Relaxed structures: InP

In InP, one In atom in 16 was replaced by Cd or Pb. All runs used one cell of 32 atoms, in which the atoms and the lattice relaxed.

Cd substituting for In in InP (Fm-3m), 1 in 16, relaxed in PBEsol (VASP):
{"group": "Im-3m", "cell": {"a": 10.907}, "sites": [["Cd", "2a", 0, 0, 0], ["In", "6b", 0, 0, 0.5], ["In", "24h", 0, 0.2499, 0.2499], ["P", "8c", 0.25, 0.25, 0.25], ["P", "12d", 0, 0.25, 0.5], ["P", "12e", 0, 0, 0.2522]]}

Pb substituting for In in InP (Fm-3m), 1 in 16, relaxed in PBEsol (VASP):
{"group": "Im-3m", "cell": {"a": 10.954}, "sites": [["In", "6b", 0, 0, 0.5], ["In", "24h", 0, 0.2503, 0.2503], ["P", "8c", 0.25, 0.25, 0.25], ["P", "12d", 0, 0.25, 0.5], ["P", "12e", 0, 0, 0.2583], ["Pb", "2a", 0, 0, 0]]}
